Relaxed structures: La2Pt4AlGe3

In La2Pt4AlGe3, one La atom in 8 was replaced by Y or Ba. All runs used one cell of 40 atoms, in which the atoms and the lattice relaxed.

La2Pt4AlGe3 (P-4m2), relaxed in HSE06:
{"group": "P-4m2", "cell": {"a": 4.35, "c": 10.198}, "sites": [["Al", "1c", 0.5, 0.5, 0.5], ["Ge", "1d", 0, 0, 0.5], ["Ge", "2g", 0, 0.5, 0.1299], ["La", "2g", 0, 0.5, 0.7481], ["Pt", "1a", 0, 0, 0], ["Pt", "1b", 0.5, 0.5, 0], ["Pt", "2g", 0, 0.5, 0.3735]]}

La2Pt4AlGe3 (P-4m2), relaxed in HISS:
{"group": "P-4m2", "cell": {"a": 4.34, "c": 10.165}, "sites": [["Al", "1c", 0.5, 0.5, 0.5], ["Ge", "1d", 0, 0, 0.5], ["Ge", "2g", 0, 0.5, 0.1296], ["La", "2g", 0, 0.5, 0.7476], ["Pt", "1a", 0, 0, 0], ["Pt", "1b", 0.5, 0.5, 0], ["Pt", "2g", 0, 0.5, 0.3735]]}

Y substituting for La in La2Pt4AlGe3 (P-4m2), 1 in 8, relaxed in r2SCAN:
40
Lattice="0 8.6796 0 8.6751 0 0 4.3376 -4.3398 -10.2368" pbc="T T T"
Pt 4.338 -4.294 -10.221
Pt 8.675 -4.316 -10.225
Pt 6.462 -2.17 -10.22
Pt 10.888 -2.17 -10.22
Pt 4.338 -0.046 -10.221
Pt 8.675 -0.024 -10.225
Pt 6.481 2.17 -10.226
Pt 10.869 2.17 -10.226
Ge 6.499 -0.007 -8.896
Ge 10.851 -0.007 -8.896
Ge 6.499 4.347 -8.896
Ge 10.851 4.347 -8.896
Y 4.338 -2.17 -7.686
La 8.675 -2.17 -7.665
La 4.338 2.17 -7.674
La 8.675 2.17 -7.678
Pt 6.484 -0.021 -6.427
Pt 10.866 -0.021 -6.427
Pt 6.484 4.361 -6.427
Pt 10.866 4.361 -6.427
Al 2.205 -2.17 -5.124
Al 6.47 -2.17 -5.124
Ge 4.338 -0.029 -5.121
Ge 8.675 -0.002 -5.136
Al 6.506 2.17 -5.136
Al 10.844 2.17 -5.136
Ge 8.675 4.342 -5.136
Ge 4.338 4.369 -5.121
Pt 8.675 2.17 -3.851
Pt 4.338 2.17 -3.83
Pt 4.338 6.51 -3.768
Pt 8.675 6.51 -3.833
La 2.171 -0.004 -2.569
La 6.504 -0.004 -2.569
La 2.171 4.344 -2.569
La 6.504 4.344 -2.569
Ge 8.675 2.17 -1.378
Ge 4.338 2.17 -1.321
Ge 4.338 6.51 -1.288
Ge 8.675 6.51 -1.325

Y substituting for La in La2Pt4AlGe3 (P-4m2), 1 in 8, relaxed in PBEsol:
40
Lattice="0 8.6067 0 8.6029 0 0 4.3014 -4.3034 -10.2015" pbc="T T T"
Pt 4.301 -4.264 -10.189
Pt 8.603 -4.289 -10.191
Pt 6.413 -2.152 -10.187
Pt 10.793 -2.152 -10.187
Pt 4.301 -0.039 -10.189
Pt 8.603 -0.014 -10.191
Pt 6.435 2.152 -10.192
Pt 10.77 2.152 -10.192
Ge 6.446 -0.006 -8.856
Ge 10.76 -0.006 -8.856
Ge 6.446 4.31 -8.856
Ge 10.76 4.31 -8.856
Y 4.301 -2.152 -7.657
La 4.301 2.152 -7.655
La 8.603 -2.152 -7.647
La 8.603 2.152 -7.649
Pt 6.431 -0.02 -6.408
Pt 10.774 -0.02 -6.408
Pt 6.431 4.323 -6.408
Pt 10.774 4.323 -6.408
Al 2.176 -2.152 -5.103
Al 6.427 -2.152 -5.103
Ge 4.301 -0.021 -5.1
Ge 8.603 -0.006 -5.118
Al 6.447 2.152 -5.119
Al 10.758 2.152 -5.119
Ge 4.301 4.325 -5.1
Ge 8.603 4.309 -5.118
Pt 4.301 2.152 -3.802
Pt 8.603 2.152 -3.837
Pt 4.301 6.455 -3.761
Pt 8.603 6.455 -3.805
La 2.152 -0.003 -2.558
La 6.451 -0.003 -2.558
La 2.152 4.306 -2.558
La 6.451 4.306 -2.558
Ge 8.603 2.152 -1.384
Ge 4.301 2.152 -1.322
Ge 4.301 6.455 -1.306
Ge 8.603 6.455 -1.327

Y substituting for La in La2Pt4AlGe3 (P-4m2), 1 in 8, relaxed in HSE06 (doubtful: the cells may differ in a second way, such as a distortion that only some of them made, so their differences needn't come from the stated change):
40
Lattice="0 8.6884 0 8.7023 0 0 4.3511 -4.3442 -10.1594" pbc="T T T"
Pt 4.351 -4.269 -10.152
Pt 4.351 -0.075 -10.152
Pt 8.702 -4.17 -10.123
Pt 6.432 -2.172 -10.14
Pt 10.973 -2.172 -10.14
Pt 8.702 -0.174 -10.123
Pt 6.345 2.172 -10.125
Pt 11.06 2.172 -10.125
Ge 6.551 0.021 -8.854
Ge 10.854 0.021 -8.854
Ge 6.551 4.323 -8.854
Ge 10.854 4.323 -8.854
Y 4.351 -2.172 -7.696
La 8.702 2.172 -7.673
La 4.351 2.172 -7.553
La 8.702 -2.172 -7.543
Pt 6.495 -0.031 -6.375
Pt 10.91 -0.031 -6.375
Pt 6.495 4.375 -6.375
Pt 10.91 4.375 -6.375
Ge 4.351 -0.083 -5.066
Ge 8.702 0.024 -5.111
Al 6.563 2.172 -5.11
Al 10.841 2.172 -5.11
Ge 8.702 4.321 -5.111
Ge 4.351 4.427 -5.066
Al 2.273 6.516 -5.061
Al 6.43 6.516 -5.061
Pt 4.351 2.172 -3.893
Pt 8.702 6.516 -3.887
Pt 8.702 2.172 -3.82
Pt 4.351 6.516 -3.609
La 2.19 -0.017 -2.542
La 6.512 -0.017 -2.542
La 2.19 4.361 -2.542
La 6.512 4.361 -2.542
Ge 4.351 2.172 -1.399
Ge 8.702 2.172 -1.382
Ge 8.702 6.516 -1.409
Ge 4.351 6.516 -1.101

Y substituting for La in La2Pt4AlGe3 (P-4m2), 1 in 8, relaxed in HISS (doubtful: the cells may differ in a second way, such as a distortion that only some of them made, so their differences needn't come from the stated change):
40
Lattice="0 8.664 0 8.6886 0 0 4.3443 -4.332 -10.1331" pbc="T T T"
Pt 4.344 -4.257 -10.128
Pt 8.689 -4.106 -10.091
Pt 6.401 -2.166 -10.101
Pt 10.977 -2.166 -10.101
Pt 8.689 -0.226 -10.091
Pt 4.344 -0.075 -10.128
Pt 6.267 2.166 -10.086
Pt 11.111 2.166 -10.086
Ge 6.554 0.032 -8.844
Ge 10.823 0.032 -8.844
Ge 6.554 4.3 -8.844
Ge 10.823 4.3 -8.844
Y 4.344 -2.166 -7.694
La 8.689 2.166 -7.672
La 8.689 -2.166 -7.502
La 4.344 2.166 -7.508
Pt 6.483 -0.032 -6.359
Pt 10.895 -0.032 -6.359
Pt 6.483 4.364 -6.359
Pt 10.895 4.364 -6.359
Ge 4.344 -0.102 -5.05
Ge 8.689 0.039 -5.098
Al 6.574 2.166 -5.094
Al 10.804 2.166 -5.094
Ge 8.689 4.293 -5.098
Ge 4.344 4.434 -5.05
Al 2.294 6.498 -5.043
Al 6.395 6.498 -5.043
Pt 4.344 2.166 -3.918
Pt 8.689 6.498 -3.915
Pt 8.689 2.166 -3.791
Pt 4.344 6.498 -3.567
La 2.195 -0.022 -2.53
La 6.493 -0.022 -2.53
La 2.195 4.354 -2.53
La 6.493 4.354 -2.53
Ge 8.689 6.498 -1.453
Ge 4.344 2.166 -1.432
Ge 8.689 2.166 -1.371
Ge 4.344 6.498 -1.052

Ba substituting for La in La2Pt4AlGe3 (P-4m2), 1 in 8, relaxed in r2SCAN:
40
Lattice="0 8.7305 0 8.7546 0 0 4.3773 -4.3653 -10.244" pbc="T T T"
Pt 8.755 -4.353 -10.239
Pt 8.755 -0.012 -10.239
Ge 6.585 0.022 -8.934
Ge 10.924 0.022 -8.934
Ge 6.585 4.343 -8.934
Ge 10.924 4.343 -8.934
Ba 4.377 -2.183 -7.684
La 8.755 -2.183 -7.669
La 4.377 2.183 -7.668
La 8.755 2.183 -7.666
Pt 6.588 0.026 -6.407
Pt 10.921 0.026 -6.407
Pt 6.588 4.339 -6.407
Pt 10.921 4.339 -6.407
Ge 4.377 0.022 -5.113
Ge 8.755 -0.012 -5.104
Al 2.203 2.183 -5.096
Al 6.552 2.183 -5.096
Ge 4.377 4.343 -5.113
Ge 8.755 4.377 -5.104
Al 6.583 6.548 -5.105
Al 10.927 6.548 -5.105
Pt 4.377 2.183 -3.803
Pt 8.755 2.183 -3.833
Pt 4.377 6.548 -3.826
Pt 8.755 6.548 -3.807
La 2.193 -0.004 -2.575
La 6.562 -0.004 -2.575
La 2.193 4.37 -2.575
La 6.562 4.37 -2.575
Ge 4.377 2.183 -1.332
Ge 8.755 2.183 -1.332
Ge 4.377 6.548 -1.315
Ge 8.755 6.548 -1.336
Pt 8.755 -0.014 -0.036
Pt 2.205 2.183 -0.032
Pt 6.549 2.183 -0.032
Pt 8.755 4.379 -0.036
Pt 2.174 6.548 -0.003
Pt 6.581 6.548 -0.003

Ba substituting for La in La2Pt4AlGe3 (P-4m2), 1 in 8, relaxed in PBEsol:
40
Lattice="0 8.66 0 8.6797 0 0 4.3398 -4.33 -10.1931" pbc="T T T"
Pt 8.68 -4.319 -10.191
Pt 8.68 -0.011 -10.191
Ge 6.525 0.018 -8.877
Ge 10.835 0.018 -8.877
Ge 6.525 4.312 -8.877
Ge 10.835 4.312 -8.877
Ba 4.34 -2.165 -7.645
La 8.68 -2.165 -7.628
La 4.34 2.165 -7.628
La 8.68 2.165 -7.637
Pt 6.531 0.026 -6.383
Pt 10.828 0.026 -6.383
Pt 6.531 4.304 -6.383
Pt 10.828 4.304 -6.383
Ge 4.34 0.016 -5.09
Ge 8.68 -0.006 -5.079
Al 2.178 2.165 -5.071
Al 6.502 2.165 -5.071
Ge 4.34 4.314 -5.09
Ge 8.68 4.336 -5.079
Al 6.519 6.495 -5.085
Al 10.841 6.495 -5.085
Pt 4.34 2.165 -3.786
Pt 8.68 2.165 -3.8
Pt 4.34 6.495 -3.795
Pt 8.68 6.495 -3.792
La 2.175 -0.005 -2.56
La 6.505 -0.005 -2.56
La 2.175 4.335 -2.56
La 6.505 4.335 -2.56
Ge 4.34 2.165 -1.339
Ge 8.68 2.165 -1.328
Ge 4.34 6.495 -1.318
Ge 8.68 6.495 -1.343
Pt 2.188 2.165 -0.028
Pt 6.491 2.165 -0.028
Pt 8.68 4.347 -0.031
Pt 2.157 6.495 -0.005
Pt 6.523 6.495 -0.005
Pt 8.68 8.643 -0.031

Ba substituting for La in La2Pt4AlGe3 (P-4m2), 1 in 8, relaxed in HSE06:
40
Lattice="0 8.7157 0 8.7459 0 0 4.3729 -4.3579 -10.21" pbc="T T T"
Pt 8.746 -4.339 -10.201
Pt 8.746 -0.019 -10.201
Ge 6.584 0.025 -8.906
Ge 10.908 0.025 -8.906
Ge 6.584 4.333 -8.906
Ge 10.908 4.333 -8.906
Ba 4.373 -2.179 -7.649
La 8.746 -2.179 -7.639
La 4.373 2.179 -7.638
La 8.746 2.179 -7.631
Pt 6.576 0.024 -6.384
Pt 10.915 0.024 -6.384
Pt 6.576 4.334 -6.384
Pt 10.915 4.334 -6.384
Ge 4.373 0.026 -5.09
Ge 8.746 -0.019 -5.093
Al 2.211 2.179 -5.078
Al 6.535 2.179 -5.078
Ge 4.373 4.332 -5.09
Ge 8.746 4.377 -5.093
Al 6.577 6.537 -5.085
Al 10.915 6.537 -5.085
Pt 4.373 2.179 -3.779
Pt 8.746 2.179 -3.843
Pt 4.373 6.537 -3.811
Pt 8.746 6.537 -3.795
La 2.194 -0.006 -2.574
La 6.552 -0.006 -2.574
La 2.194 4.364 -2.574
La 6.552 4.364 -2.574
Ge 8.746 2.179 -1.351
Ge 4.373 2.179 -1.316
Ge 4.373 6.537 -1.297
Ge 8.746 6.537 -1.336
Pt 8.746 -0.002 -0.038
Pt 2.18 2.179 -0.03
Pt 6.566 2.179 -0.03
Pt 8.746 4.36 -0.038
Pt 2.15 6.537 -0.003
Pt 6.596 6.537 -0.003

Ba substituting for La in La2Pt4AlGe3 (P-4m2), 1 in 8, relaxed in HISS:
40
Lattice="0 8.6942 0 8.7269 0 0 4.3635 -4.3471 -10.1801" pbc="T T T"
Pt 8.727 -4.327 -10.168
Pt 8.727 -0.021 -10.168
Ge 6.574 0.026 -8.884
Ge 10.88 0.026 -8.884
Ge 6.574 4.321 -8.884
Ge 10.88 4.321 -8.884
Ba 4.363 -2.174 -7.621
La 8.727 -2.174 -7.615
La 4.363 2.174 -7.613
La 8.727 2.174 -7.602
Pt 6.56 0.023 -6.365
Pt 10.894 0.023 -6.365
Pt 6.56 4.324 -6.365
Pt 10.894 4.324 -6.365
Ge 4.363 0.03 -5.073
Ge 8.727 -0.024 -5.08
Al 2.214 2.174 -5.063
Al 6.513 2.174 -5.063
Ge 4.363 4.317 -5.073
Ge 8.727 4.371 -5.08
Al 6.565 6.521 -5.069
Al 10.889 6.521 -5.069
Pt 4.363 2.174 -3.757
Pt 8.727 2.174 -3.843
Pt 4.363 6.521 -3.801
Pt 8.727 6.521 -3.782
La 2.19 -0.007 -2.572
La 6.537 -0.007 -2.572
La 2.19 4.354 -2.572
La 6.537 4.354 -2.572
Ge 8.727 2.174 -1.357
Ge 4.363 2.174 -1.299
Ge 4.363 6.521 -1.284
Ge 8.727 6.521 -1.333
Pt 8.727 0.002 -0.041
Pt 2.16 2.174 -0.031
Pt 6.567 2.174 -0.031
Pt 8.727 4.345 -0.041
Pt 2.13 6.521 -0.002
Pt 6.597 6.521 -0.002
